Relaxed structures from a DFT study of Ga on As's site in As2Te3 (C2/m)

They can include metastable forms and reference structures, such as a clean host or a free molecule. Learned potentials proposed many of the starting structures, and made any amorphous part.

A periodic cell (As19GaTe30, charge -2), relaxed in r2SCAN+rVV10 with forces of up to 0.14 eV/Å left:
50
Lattice="-0.8559 0 9.9521 7.3066 -10.0542 0.0239 7.3066 10.0542 0.0239" pbc="T T T"
Te 5.409 -5.974 0.44
Te 5.284 -1.983 0.415
Te 12.718 0 0.405
Te 5.283 1.991 0.417
Te 5.407 5.975 0.44
As 10.214 -3.951 1.441
As 10.217 0.001 1.417
As 10.217 3.957 1.447
As 2.768 -2.017 1.524
As 2.769 2.024 1.524
Te 7.375 -3.935 2.67
Te 7.404 0.003 2.692
Te 7.382 3.941 2.682
Te 7.328 -7.964 2.812
Te 7.336 7.964 2.817
Te 3.538 -4.046 3.445
Te 3.554 0.003 3.444
Te 3.526 4.052 3.446
Te 10.911 -1.995 3.459
Te 10.914 1.994 3.455
As 8.318 -5.93 4.204
As 8.39 -1.983 4.191
As 8.393 1.983 4.197
As 8.333 5.935 4.212
Ga 1.09 0.004 4.3
As 13.574 0 5.631
As 5.39 -6.016 5.831
As 5.199 -2.008 5.79
As 5.201 2.014 5.791
As 5.408 6.021 5.836
Te 10.324 -0.007 6.546
Te 10.197 -3.99 6.565
Te 2.705 -2.029 6.602
Te 2.705 2.033 6.601
Te 10.181 3.992 6.575
Te 6.209 0.002 7.249
Te 6.503 -8.007 7.294
Te 6.288 -3.976 7.301
Te 6.295 3.974 7.309
Te 6.512 8.014 7.305
As 10.878 -1.872 8.435
As 10.872 1.871 8.432
As 3.453 0.002 8.597
As 3.539 4.056 8.646
As 3.538 -4.049 8.651
Te 8.412 -1.981 9.585
Te 8.408 1.984 9.591
Te 8.337 -5.97 9.664
Te 0.96 0.001 9.681
Te 8.335 5.969 9.671

A periodic cell (As19GaTe30), relaxed in r2SCAN+rVV10:
50
Lattice="-0.8559 0 9.9521 7.3066 -10.0542 0.0239 7.3066 10.0542 0.0239" pbc="T T T"
Te 5.369 -2.022 0.315
Te 5.349 2.04 0.268
Te 5.395 6.032 0.332
Te 5.408 -6.024 0.393
Te 12.743 -0.019 0.379
As 10.137 -3.965 1.413
As 2.889 2.071 1.377
As 10.153 4.05 1.43
As 2.91 -1.989 1.515
As 10.217 0.039 1.462
Te 7.597 0.022 2.741
Te 7.536 -3.962 2.785
Te 7.53 4.065 2.818
Te 7.496 -8.026 2.981
Te 7.61 8.229 3.212
Te 11.055 -1.995 3.346
Te 4.086 -0.009 3.277
Te 3.718 4.048 3.349
Te 3.74 -4.047 3.396
Te 11.028 2.005 3.407
As 8.55 -5.962 4.289
As 8.591 -1.975 4.256
Ga 1.714 0.271 4.284
As 8.558 2.036 4.256
As 8.599 6.019 4.37
As 5.026 1.941 5.551
As 5.147 -2.032 5.66
As 5.172 6.044 5.702
As 5.277 -6.043 5.793
As 12.522 0.008 5.774
Te 2.469 1.875 6.446
Te 10.01 -3.976 6.587
Te 2.681 -2.06 6.611
Te 10.095 3.972 6.615
Te 10.069 0.018 6.657
Te 6.157 0.021 7.059
Te 6.111 3.941 7.09
Te 6.235 -3.997 7.236
Te 6.22 8.03 7.226
Te 6.268 -8.078 7.27
As 3.556 -4.051 8.576
As 10.85 -1.946 8.564
As 3.498 -0.073 8.561
As 3.573 4.126 8.597
As 10.914 2.019 8.659
Te 8.335 -1.969 9.629
Te 8.353 2.036 9.645
Te 8.351 -6.02 9.684
Te 1.038 -0.04 9.666
Te 8.378 6.044 9.706

A periodic cell (As19GaTe30, charge -1, net moment 1 μB), relaxed in r2SCAN+rVV10 with forces of up to 0.11 eV/Å left:
50
Lattice="-0.8559 0 9.9521 7.3066 -10.0542 0.0239 7.3066 10.0542 0.0239" pbc="T T T"
Te 5.402 -5.983 0.346
Te 5.325 -2.011 0.349
Te 5.323 2.018 0.349
Te 5.397 5.991 0.346
Te 12.764 0.002 0.364
As 10.165 -4.027 1.405
As 10.231 0.003 1.417
As 10.168 4.031 1.404
As 2.81 -2 1.485
As 2.807 2.004 1.484
Te 7.479 -3.964 2.739
Te 7.561 0.004 2.724
Te 7.483 3.969 2.738
Te 7.462 -8.047 2.938
Te 7.464 8.048 2.938
Te 3.828 0.004 3.271
Te 3.63 -4.033 3.378
Te 11.029 -2.012 3.375
Te 11.03 2.015 3.374
Te 3.627 4.038 3.38
As 8.448 -5.984 4.25
As 8.559 -1.997 4.219
As 8.561 2.002 4.22
As 8.451 5.986 4.25
Ga 1.42 0 4.374
As 5.159 -1.972 5.716
As 5.161 1.985 5.717
As 5.309 -6.004 5.772
As 12.7 0.001 5.8
As 5.305 6.01 5.773
Te 10.121 -3.992 6.572
Te 2.666 -1.99 6.555
Te 10.206 0.002 6.599
Te 2.667 1.999 6.558
Te 10.125 3.999 6.572
Te 6.245 -3.954 7.215
Te 6.209 0.007 7.188
Te 6.246 3.962 7.219
Te 6.331 -8.014 7.268
Te 6.331 8.016 7.27
As 3.54 -4.007 8.573
As 10.919 -2.003 8.571
As 3.485 0.004 8.606
As 10.921 2.008 8.571
As 3.537 4.01 8.573
Te 8.345 -6.005 9.632
Te 8.396 -1.984 9.592
Te 0.993 0.001 9.646
Te 8.395 1.988 9.591
Te 8.347 6.01 9.634

A periodic cell (As19GaTe30, charge -2), relaxed in r2SCAN+rVV10:
50
Lattice="-0.8559 0 9.9521 7.3066 -10.0542 0.0239 7.3066 10.0542 0.0239" pbc="T T T"
Te 5.428 -1.945 0.324
Te 5.428 1.942 0.327
Te 5.356 -6.034 0.365
Te 12.65 0 0.427
Te 5.349 6.036 0.367
As 10.116 -4.07 1.42
As 2.914 -1.953 1.37
As 10.123 0.003 1.417
As 2.913 1.945 1.369
As 10.119 4.069 1.421
Te 7.525 -8.024 2.763
Te 7.456 -4.094 2.808
Te 7.417 0 2.782
Te 7.462 4.092 2.805
Te 7.523 8.018 2.762
Te 3.722 -4.05 3.334
Te 3.722 4.049 3.331
Te 10.905 -2.016 3.373
Te 3.669 -0.001 3.4
Te 10.905 2.014 3.373
As 8.445 -2.029 4.231
As 1.189 -0.003 4.209
As 8.445 2.028 4.232
As 8.588 -6.084 4.28
As 8.586 6.082 4.281
As 5.31 -6.073 5.796
As 5.336 -2.129 5.794
As 12.539 -0.005 5.772
As 5.334 2.139 5.789
As 5.299 6.068 5.788
Te 10.12 -4.024 6.625
Te 2.843 -2.005 6.589
Te 10.062 -0.001 6.588
Te 2.844 2.006 6.591
Te 10.129 4.018 6.621
Te 6.267 0.005 7.134
Te 6.276 -8.095 7.231
Te 6.272 8.087 7.23
Te 6.298 -4.094 7.289
Te 6.295 4.101 7.287
Ga 3.642 0 8.479
As 3.598 -4.034 8.588
As 10.832 -2.021 8.62
As 10.835 2.019 8.619
As 3.597 4.031 8.593
Te 8.354 -6.08 9.621
Te 8.302 -2.019 9.615
Te 1.059 -0.003 9.631
Te 8.304 2.021 9.614
Te 8.355 6.078 9.62

A periodic cell (As19GaTe30, charge -1, atomic moments summing to 0.6 μB), relaxed in r2SCAN+rVV10:
50
Lattice="-0.8559 0 9.9521 7.3066 -10.0542 0.0239 7.3066 10.0542 0.0239" pbc="T T T"
Te 5.427 -1.972 0.327
Te 5.427 1.972 0.328
Te 5.372 -6.049 0.368
Te 12.642 0.001 0.413
Te 5.37 6.049 0.368
As 10.141 -4.045 1.425
As 2.904 -1.969 1.387
As 10.121 0 1.42
As 2.904 1.964 1.385
As 10.144 4.046 1.428
Te 7.521 -8.036 2.765
Te 7.458 -4.081 2.765
Te 7.418 0 2.752
Te 7.462 4.079 2.767
Te 7.52 8.03 2.767
Te 3.71 -4.04 3.349
Te 3.709 4.038 3.346
Te 10.905 -2.015 3.389
Te 3.676 -0.002 3.4
Te 10.906 2.012 3.387
As 8.432 -2.029 4.214
As 1.2 -0.002 4.221
As 8.434 2.026 4.216
As 8.562 -6.07 4.271
As 8.563 6.067 4.273
As 5.298 -6.067 5.782
As 5.321 -2.098 5.757
As 12.551 -0.002 5.778
As 5.317 2.101 5.754
As 5.293 6.066 5.777
Te 10.119 -4.024 6.62
Te 2.849 -1.982 6.622
Te 10.08 -0.001 6.6
Te 2.846 1.982 6.623
Te 10.121 4.023 6.617
Te 6.272 -8.081 7.249
Te 6.249 0.002 7.164
Te 6.27 8.076 7.247
Te 6.303 -4.071 7.272
Te 6.3 4.072 7.266
Ga 3.617 0 8.542
As 3.6 -4.048 8.587
As 10.845 -2.008 8.605
As 10.847 2.007 8.603
As 3.599 4.047 8.588
Te 8.369 -6.065 9.624
Te 8.319 -2.017 9.615
Te 1.058 -0.002 9.633
Te 8.321 2.018 9.617
Te 8.369 6.062 9.622

A periodic cell (As39GaTe60, charge -2), relaxed in r2SCAN+rVV10:
100
Lattice="-14.6132 0 -0.0479 -6.4507 10.0542 -9.9761 -6.4507 -10.0542 -9.9761" pbc="T T T"
Te -14.764 0.001 -19.64
As -17.335 0.015 -18.548
Te -19.898 0.023 -17.1
Te -12.586 -2.009 -17.03
Te -12.581 2.02 -17.04
Te -16.404 -2.002 -16.617
Te -23.685 -0.005 -16.633
Te -16.393 2.019 -16.62
As -18.837 -1.987 -15.57
As -18.825 2.033 -15.581
As -11.463 -3.996 -15.491
As -11.488 0.003 -15.509
As -11.47 4.003 -15.491
As -15.097 -4.045 -14.403
As -22.357 -2.028 -14.391
As -15.079 -0.012 -14.378
As -22.344 2.021 -14.396
As -15.094 4.025 -14.389
Te -10.206 -6.048 -13.354
Te -17.53 -4.026 -13.358
Te -17.52 0.011 -13.358
Te -10.196 -2.003 -13.342
Te -10.184 2.004 -13.345
Te -17.517 4.033 -13.342
Te -10.213 6.047 -13.338
Te -14.002 -6.036 -12.878
Te -21.31 -4.059 -12.901
Te -13.995 -2.031 -12.881
Te -21.287 -0.013 -12.89
Te -13.986 2.006 -12.88
Te -21.311 4.036 -12.888
Te -13.997 6.022 -12.862
As -9.286 -8.062 -11.376
As -16.613 -6.047 -11.407
As -9.26 -3.996 -11.382
As -16.62 -2.027 -11.414
Ga -9.217 0.003 -11.436
As -16.62 2.009 -11.406
As -9.275 3.988 -11.372
As -16.6 6.025 -11.399
As -9.291 8.037 -11.37
Te -19.162 -2.034 -10.361
Te -19.166 2.014 -10.373
Te -11.833 -8.039 -10.301
Te -19.149 -6.048 -10.328
Te -11.82 -4.014 -10.321
Te -11.869 -0.001 -10.328
Te -11.834 4.014 -10.327
Te -19.143 6.045 -10.325
Te -11.836 8.048 -10.294
Te -15.633 -8.041 -9.678
Te -8.317 -6.037 -9.664
Te -15.641 -4.028 -9.683
Te -8.302 -2.03 -9.668
Te -15.664 -0.004 -9.67
Te -8.304 2.035 -9.658
Te -15.636 4.033 -9.667
Te -8.33 6.031 -9.651
Te -15.628 8.053 -9.672
As -10.854 -1.951 -8.652
As -10.861 1.962 -8.653
As -18.185 -8.032 -8.582
As -10.855 -5.995 -8.586
As -18.186 -4.016 -8.583
As -18.208 0.016 -8.625
As -18.191 4.042 -8.587
As -10.878 6.018 -8.57
As -18.181 8.055 -8.58
Te -13.455 -6.013 -7.13
Te -6.159 -4.042 -7.088
Te -13.482 -2.007 -7.142
Te -6.2 0.008 -7.112
Te -13.487 2.019 -7.142
Te -6.162 4.051 -7.08
Te -13.462 6.047 -7.12
Te -17.236 -6.032 -6.669
Te -17.277 -2.005 -6.688
Te -9.954 0.001 -6.67
Te -17.281 1.987 -6.692
Te -17.236 6.011 -6.68
Te -9.938 -4.011 -6.642
Te -9.947 4.022 -6.643
As -12.412 0.012 -5.663
As -12.378 -3.991 -5.636
As -5.106 -2.015 -5.61
As -5.104 2.033 -5.602
As -12.38 4.025 -5.631
As -15.945 -3.997 -4.43
As -8.629 -2.017 -4.396
As -15.937 -0.014 -4.417
As -8.632 1.999 -4.396
As -15.936 3.967 -4.444
Te -11.061 -2.005 -3.377
Te -11.071 2.004 -3.383
Te -3.766 -0.002 -3.346
Te -14.848 -2.007 -2.913
Te -7.545 -0.005 -2.884
Te -14.853 1.985 -2.919
As -10.147 -0.007 -1.426
Te -12.691 0 -0.338

A periodic cell (As39GaTe60, charge -1, atomic moments summing to 0.6 μB), relaxed in r2SCAN+rVV10:
100
Lattice="-14.6132 0 -0.0479 -6.4507 10.0542 -9.9761 -6.4507 -10.0542 -9.9761" pbc="T T T"
Te -14.789 0 -19.634
As -17.341 0.013 -18.557
Te -12.608 -2.004 -17.055
Te -19.926 0.015 -17.103
Te -12.607 2.018 -17.06
Te -23.705 -0.002 -16.651
Te -16.418 -2.011 -16.629
Te -16.412 2.011 -16.628
As -18.851 -1.995 -15.589
As -18.845 2.029 -15.593
As -11.51 -4.006 -15.535
As -11.516 0.007 -15.542
As -11.514 4.02 -15.537
As -15.094 -4.04 -14.385
As -22.363 -2.027 -14.403
As -15.08 -0.015 -14.359
As -22.361 2.015 -14.406
As -15.09 4.013 -14.381
Te -17.529 -4.022 -13.352
Te -17.526 0.004 -13.35
Te -10.211 -6.03 -13.341
Te -10.181 -1.988 -13.334
Te -10.182 1.991 -13.338
Te -17.52 4.024 -13.347
Te -10.217 6.035 -13.331
Te -14.007 -6.038 -12.866
Te -21.306 -4.043 -12.892
Te -14.003 -2.028 -12.86
Te -21.326 -0.007 -12.868
Te -13.997 1.999 -12.862
Te -21.303 4.023 -12.89
Te -14.006 6.018 -12.862
As -9.299 -8.05 -11.383
As -16.618 -6.044 -11.406
As -9.278 -4.01 -11.375
As -16.625 -2.025 -11.407
Ga -9.267 -0.004 -11.405
As -16.62 2.005 -11.406
As -9.287 3.994 -11.372
As -16.612 6.021 -11.404
As -9.304 8.024 -11.377
Te -11.842 -8.036 -10.309
Te -19.155 -6.04 -10.334
Te -11.833 -4.01 -10.32
Te -19.169 -2.015 -10.343
Te -11.859 0.001 -10.31
Te -19.165 2.014 -10.349
Te -11.838 4.009 -10.323
Te -19.151 6.036 -10.328
Te -11.845 8.04 -10.302
Te -15.642 -8.04 -9.679
Te -8.331 -6.034 -9.661
Te -15.647 -4.021 -9.68
Te -8.327 -2.007 -9.673
Te -15.664 -0.003 -9.672
Te -8.33 2.004 -9.675
Te -15.642 4.027 -9.677
Te -8.335 6.031 -9.653
Te -15.642 8.045 -9.678
As -18.19 -8.033 -8.597
As -10.871 -6.007 -8.583
As -18.193 -4.011 -8.592
As -10.872 -1.97 -8.621
As -18.201 0.016 -8.615
As -10.876 1.985 -8.621
As -18.192 4.034 -8.592
As -10.88 6.027 -8.575
As -18.189 8.056 -8.594
Te -13.472 -6.016 -7.136
Te -6.182 -4.029 -7.095
Te -13.48 -2.007 -7.141
Te -6.195 0.011 -7.092
Te -13.481 2.017 -7.141
Te -6.174 4.042 -7.087
Te -13.472 6.039 -7.13
Te -17.257 -6.035 -6.669
Te -17.28 -2.008 -6.676
Te -9.96 -0.001 -6.656
Te -17.272 1.999 -6.677
Te -17.256 6.027 -6.67
Te -9.951 -4.017 -6.646
Te -9.952 4.023 -6.648
As -12.39 -4.002 -5.631
As -5.105 -2.008 -5.599
As -12.408 0.01 -5.643
As -5.092 2.029 -5.59
As -12.388 4.024 -5.631
As -15.941 -4.014 -4.416
As -8.635 -2.021 -4.391
As -15.942 -0.013 -4.415
As -8.635 1.998 -4.391
As -15.937 3.988 -4.425
Te -11.071 -2.011 -3.373
Te -3.77 0 -3.351
Te -11.074 2.01 -3.377
Te -14.859 -2.011 -2.904
Te -7.556 -0.009 -2.876
Te -14.86 1.99 -2.909
As -10.16 -0.01 -1.428
Te -12.704 -0.001 -0.347

A periodic cell (As19GaTe30), relaxed in r2SCAN+rVV10:
50
Lattice="-0.8559 0 9.9521 7.3066 -10.0542 0.0239 7.3066 10.0542 0.0239" pbc="T T T"
Te 5.411 -1.993 0.312
Te 5.422 1.995 0.334
Te 5.404 -6.055 0.365
Te 12.677 -0.001 0.418
Te 5.412 6.05 0.37
As 10.184 -4.003 1.415
As 2.892 -2.001 1.399
As 10.155 -0.003 1.428
As 2.895 2.003 1.404
As 10.178 3.998 1.416
Te 7.464 -4.071 2.736
Te 7.415 -0.004 2.685
Te 7.521 -8.035 2.767
Te 7.467 4.07 2.752
Te 7.527 8.029 2.778
Te 3.716 -4.039 3.371
Te 10.898 -2.016 3.423
Te 3.678 -0.004 3.39
Te 10.901 2.002 3.418
Te 3.7 4.027 3.379
As 8.405 -2.02 4.191
As 1.206 -0.001 4.23
As 8.407 2.01 4.193
As 8.538 -6.06 4.274
As 8.562 6.056 4.285
As 5.197 -2.054 5.661
As 5.223 2.05 5.675
As 5.296 -6.063 5.77
As 12.629 -0.002 5.809
As 5.312 6.056 5.777
Te 10.143 -4.011 6.625
Te 10.153 -0.009 6.624
Te 10.129 3.995 6.624
Te 2.765 -1.985 6.653
Te 2.787 1.974 6.663
Te 6.281 -4.004 7.205
Te 6.125 -0.008 7.168
Te 6.296 4 7.221
Te 6.3 -8.057 7.29
Te 6.306 8.053 7.295
As 3.593 -4.07 8.571
As 10.896 -1.995 8.599
Ga 3.585 0.014 8.599
As 10.896 1.99 8.597
As 3.605 4.065 8.582
Te 8.386 -6.033 9.628
Te 8.37 -2.013 9.61
Te 8.368 1.997 9.611
Te 8.377 6.025 9.63
Te 1.051 -0.003 9.666

A periodic cell (As39GaTe60), relaxed in r2SCAN+rVV10:
100
Lattice="-14.6132 0 -0.0479 -6.4507 10.0542 -9.9761 -6.4507 -10.0542 -9.9761" pbc="T T T"
Te -14.828 0.002 -19.656
As -17.367 0.011 -18.589
Te -12.665 -2 -17.097
Te -19.974 0.013 -17.115
Te -12.668 2.017 -17.1
Te -16.449 -2.013 -16.655
Te -23.755 0.002 -16.677
Te -16.448 2.008 -16.653
As -11.576 -4.007 -15.585
As -18.881 -1.996 -15.616
As -11.574 0.011 -15.595
As -18.88 2.025 -15.614
As -11.585 4.032 -15.592
As -15.126 -4.029 -14.389
As -22.393 -2.023 -14.446
As -15.116 -0.014 -14.37
As -22.397 2.003 -14.449
As -15.12 4.006 -14.393
Te -17.563 -4.011 -13.361
Te -17.563 0.003 -13.363
Te -17.556 4.013 -13.363
Te -10.251 -6.006 -13.345
Te -10.182 -1.943 -13.328
Te -10.195 1.962 -13.341
Te -10.25 6.013 -13.34
Te -14.042 -6.035 -12.881
Te -21.325 -4.026 -12.916
Te -14.048 -2.02 -12.862
Te -21.389 -0.001 -12.884
Te -14.043 1.993 -12.867
Te -21.315 4.006 -12.924
Te -14.041 6.02 -12.885
As -9.336 -8.039 -11.409
As -16.65 -6.037 -11.427
As -9.312 -4.016 -11.386
As -16.651 -2.015 -11.419
Ga -9.374 -0.008 -11.379
As -16.642 2 -11.42
As -9.318 3.999 -11.389
As -16.644 6.016 -11.428
As -9.342 8.012 -11.405
Te -19.19 -6.028 -10.358
Te -19.186 6.025 -10.354
Te -11.878 -8.032 -10.332
Te -11.868 -4.002 -10.33
Te -19.198 -1.986 -10.338
Te -11.904 0 -10.303
Te -19.189 2.024 -10.33
Te -11.863 4.004 -10.336
Te -11.882 8.031 -10.332
Te -15.682 -8.039 -9.701
Te -8.36 -6.028 -9.679
Te -15.683 -4.018 -9.695
Te -8.376 -1.978 -9.694
Te -15.689 -0.003 -9.683
Te -8.382 1.972 -9.709
Te -15.668 4.018 -9.704
Te -8.359 6.028 -9.673
Te -15.678 8.042 -9.702
As -18.228 -8.035 -8.628
As -10.905 -6.016 -8.598
As -18.228 -4 -8.617
As -10.916 -1.987 -8.6
As -18.219 0.017 -8.611
As -10.92 2.008 -8.601
As -18.215 4.03 -8.615
As -10.905 6.04 -8.593
As -18.226 8.057 -8.625
Te -13.506 -6.016 -7.146
Te -6.222 -4.006 -7.114
Te -13.502 -2.002 -7.138
Te -6.213 0.02 -7.076
Te -13.5 2.023 -7.14
Te -6.196 4.031 -7.101
Te -13.504 6.038 -7.146
Te -17.311 -6.038 -6.686
Te -9.979 -4.021 -6.658
Te -17.306 -2.013 -6.678
Te -17.285 2.017 -6.67
Te -9.974 4.018 -6.67
Te -17.299 6.054 -6.663
Te -9.987 0 -6.648
As -12.416 -4.008 -5.631
As -5.126 -1.998 -5.594
As -12.421 0.011 -5.622
As -5.099 2.027 -5.576
As -12.411 4.03 -5.636
As -15.971 -4.041 -4.437
As -8.675 -2.021 -4.413
As -15.98 -0.015 -4.438
As -8.671 2 -4.412
As -15.976 4.017 -4.442
Te -11.112 -2.014 -3.384
Te -3.808 0 -3.369
Te -11.109 2.018 -3.387
Te -14.897 -2.023 -2.93
Te -7.593 -0.009 -2.898
Te -14.898 1.999 -2.934
As -10.192 -0.011 -1.451
Te -12.741 -0.004 -0.379

A periodic cell (As19GaTe30), relaxed in r2SCAN+rVV10:
50
Lattice="-0.8559 0 9.9521 7.3066 -10.0542 0.0239 7.3066 10.0542 0.0239" pbc="T T T"
Te 5.357 -6.098 0.358
Te 5.586 -2.237 0.427
Te 5.581 2.183 0.422
Te 5.353 6.052 0.359
Te 12.663 -0.023 0.509
As 10.034 -3.939 1.425
As 2.995 -2.09 1.382
As 10.079 -0.021 1.442
As 2.99 2.037 1.378
As 10.041 3.899 1.423
Te 7.326 -0.024 2.538
Te 7.634 -8.057 2.846
Te 7.464 -4.116 2.761
Te 7.462 4.072 2.755
Te 7.635 8.011 2.84
Te 3.811 -0.025 3.339
Te 3.81 -4.104 3.366
Te 10.784 -1.996 3.432
Te 10.785 1.944 3.432
Te 3.815 4.057 3.369
As 8.244 -2.001 4.137
As 8.243 1.958 4.132
As 1.354 -0.024 4.277
As 8.727 -6.252 4.499
As 8.721 6.2 4.488
As 4.902 2.131 5.443
As 4.905 -2.166 5.462
As 5.295 -6.137 5.736
As 5.279 6.088 5.732
As 12.76 -0.025 5.879
Te 2.47 -2.13 6.467
Te 2.474 2.069 6.466
Te 10.099 -3.952 6.631
Te 10.246 -0.023 6.583
Te 10.115 3.901 6.629
Te 6.176 -4.014 7.041
Te 6.168 3.966 7.03
Te 5.72 -0.023 7.054
Te 6.355 -8.055 7.366
Te 6.348 8.003 7.362
As 3.537 -4.258 8.51
As 3.535 4.212 8.516
As 10.912 -1.96 8.651
As 10.913 1.913 8.653
Ga 4.117 -0.031 9.113
Te 1.516 -0.027 9.451
Te 8.35 -2.004 9.565
Te 8.349 1.954 9.563
Te 8.358 -6.019 9.657
Te 8.36 5.968 9.653

A periodic cell (As39GaTe60), relaxed in r2SCAN+rVV10:
100
Lattice="-14.6132 0 -0.0479 -6.4507 10.0542 -9.9761 -6.4507 -10.0542 -9.9761" pbc="T T T"
Te -14.82 0.003 -19.604
As -17.362 0.015 -18.549
Te -19.97 0.01 -17.087
Te -12.625 -2.025 -17.028
Te -12.625 2.046 -17.025
Te -23.737 -0.001 -16.666
Te -16.442 -2.009 -16.641
Te -16.45 2.009 -16.638
As -18.872 -2.012 -15.603
As -18.886 2.039 -15.609
As -11.547 0.007 -15.546
As -11.469 -3.934 -15.436
As -11.471 3.963 -15.443
As -22.542 2.092 -14.566
As -22.516 -2.084 -14.539
As -15.104 -4.043 -14.383
As -15.121 -0.009 -14.384
As -15.098 4.015 -14.369
Te -10.308 -2.051 -13.461
Te -17.545 -4.03 -13.377
Te -17.559 0 -13.366
Te -10.316 2.048 -13.448
Te -17.54 4.027 -13.371
Te -10.245 -6.068 -13.347
Te -10.233 6.078 -13.347
Te -21.359 -4.042 -12.977
Te -21.355 4.025 -12.987
Te -14.041 -6.049 -12.883
Te -14.041 -2.013 -12.874
Te -21.639 -0.008 -12.877
Te -14.031 1.989 -12.868
Te -14.037 6.03 -12.876
As -9.332 -8.088 -11.403
As -16.64 -6.036 -11.407
As -9.34 -4.102 -11.444
As -16.638 -2.032 -11.44
As -16.635 2.012 -11.425
As -9.343 4.082 -11.449
As -16.639 6.009 -11.404
As -9.328 8.067 -11.397
Ga -8.944 -0.001 -10.937
Te -11.584 -0.001 -10.463
Te -19.184 -2.009 -10.385
Te -19.179 2.014 -10.376
Te -11.877 -8.059 -10.335
Te -19.194 -6.042 -10.347
Te -11.866 -4.029 -10.338
Te -11.864 4.031 -10.34
Te -19.195 6.039 -10.343
Te -11.871 8.055 -10.334
Te -15.681 -8.051 -9.709
Te -8.374 -6.046 -9.695
Te -15.684 -4.022 -9.707
Te -15.661 -0.004 -9.71
Te -15.682 4.018 -9.697
Te -8.368 6.044 -9.694
Te -15.68 8.048 -9.706
Te -8.268 -2.166 -9.58
Te -8.274 2.166 -9.587
As -18.231 -8.03 -8.61
As -10.92 -6.045 -8.616
As -18.279 -3.968 -8.63
As -10.865 -2.04 -8.598
As -18.204 0.015 -8.628
As -10.876 2.052 -8.606
As -18.286 3.997 -8.612
As -10.913 6.063 -8.609
As -18.233 8.043 -8.611
Te -13.513 -6.027 -7.173
Te -13.483 -1.991 -7.178
Te -6.237 0.003 -7.185
Te -13.482 2.002 -7.175
Te -13.501 6.047 -7.16
Te -6.19 -4.038 -7.095
Te -6.191 4.049 -7.088
Te -17.248 -6.014 -6.654
Te -9.994 -4.032 -6.664
Te -17.335 -2 -6.704
Te -9.958 -0.003 -6.656
Te -17.333 1.997 -6.705
Te -9.979 4.027 -6.664
Te -17.259 6.014 -6.663
As -12.442 -3.997 -5.663
As -5.184 -1.997 -5.668
As -5.181 2.015 -5.665
As -12.427 4.013 -5.661
As -12.391 0.008 -5.633
As -15.946 -3.986 -4.442
As -8.693 -2.024 -4.426
As -15.946 -0.01 -4.41
As -8.692 1.995 -4.428
As -15.96 3.977 -4.442
Te -11.127 -2.014 -3.405
Te -3.777 0.001 -3.368
Te -11.126 2.009 -3.406
Te -14.867 -1.996 -2.901
Te -7.615 -0.013 -2.917
Te -14.876 1.987 -2.903
As -10.199 -0.014 -1.457
Te -12.735 0.003 -0.334

A periodic cell (As19GaTe30), relaxed in HSE06:
50
Lattice="-0.8559 0 9.9521 7.3066 -10.0542 0.0239 7.3066 10.0542 0.0239" pbc="T T T"
Te 5.336 -6.076 0.367
Te 5.338 6.077 0.372
Te 5.591 -2.234 0.466
Te 12.646 0 0.502
Te 5.589 2.232 0.469
As 3.028 -2.064 1.397
As 3.027 2.061 1.396
As 10.04 3.927 1.45
As 10.04 -3.927 1.454
As 10.109 0 1.478
Te 7.375 0 2.578
Te 7.508 -4.084 2.774
Te 7.506 4.083 2.774
Te 7.667 -8.041 2.866
Te 7.667 8.038 2.865
Te 3.815 -4.061 3.403
Te 10.79 -1.977 3.45
Te 3.822 -0.003 3.361
Te 10.791 1.975 3.447
Te 3.815 4.059 3.405
As 8.283 -1.984 4.148
As 8.284 1.984 4.148
As 1.377 -0.002 4.281
As 8.746 -6.229 4.5
As 8.745 6.224 4.498
As 4.9 -2.149 5.507
As 4.899 2.153 5.505
As 5.232 -6.103 5.744
As 5.231 6.099 5.745
As 12.701 -0.002 5.878
Te 2.487 -2.111 6.48
Te 2.486 2.108 6.479
Te 10.22 -0.002 6.617
Te 10.09 -3.938 6.673
Te 10.091 3.934 6.67
Te 6.144 -4.009 7.057
Te 5.688 0 7.079
Te 6.143 4.006 7.058
Te 6.297 -8.028 7.329
Te 6.299 8.023 7.328
As 3.526 -4.249 8.553
As 3.527 4.249 8.56
As 10.895 -1.942 8.668
As 10.895 1.939 8.666
Ga 4.145 -0.001 9.178
Te 1.545 -0.002 9.487
Te 8.362 -1.993 9.63
Te 8.361 1.987 9.63
Te 8.381 -6.003 9.706
Te 8.38 6 9.701

A periodic cell (As19GaTe30, charge -1, net moment 1 μB), relaxed in HSE06:
50
Lattice="-0.8559 0 9.9521 7.3066 -10.0542 0.0239 7.3066 10.0542 0.0239" pbc="T T T"
Te 5.351 -6.049 0.349
Te 5.41 -1.983 0.312
Te 5.41 1.984 0.313
Te 5.349 6.049 0.35
Te 12.616 0.001 0.4
As 10.162 -4.05 1.424
As 2.921 -1.977 1.39
As 10.128 0.001 1.42
As 2.921 1.972 1.389
As 10.165 4.049 1.426
Te 7.478 -4.069 2.745
Te 7.426 0 2.743
Te 7.48 4.067 2.746
Te 7.545 -8.033 2.757
Te 7.545 8.028 2.757
Te 3.7 -4.05 3.346
Te 3.7 4.048 3.345
Te 10.897 -2.015 3.385
Te 3.676 -0.001 3.385
Te 10.898 2.012 3.385
As 8.564 -6.055 4.242
As 8.438 -2.024 4.19
As 1.216 -0.002 4.196
As 8.44 2.021 4.191
As 8.565 6.052 4.244
As 5.298 -6.068 5.818
As 5.305 -2.104 5.776
As 12.563 -0.002 5.815
As 5.3 2.108 5.772
As 5.291 6.066 5.814
Te 10.128 -4.02 6.629
Te 2.849 -2.005 6.594
Te 10.096 0 6.604
Te 2.846 2.004 6.595
Te 10.134 4.019 6.627
Te 6.221 0.003 7.17
Te 6.257 -8.078 7.276
Te 6.282 -4.069 7.284
Te 6.28 4.069 7.28
Te 6.255 8.072 7.274
Ga 3.59 0 8.519
As 3.587 -4.044 8.585
As 10.828 -2 8.606
As 10.829 1.998 8.605
As 3.586 4.043 8.586
Te 8.388 -6.061 9.641
Te 8.34 -2.017 9.638
Te 8.341 2.016 9.638
Te 8.388 6.057 9.642
Te 1.072 -0.003 9.68
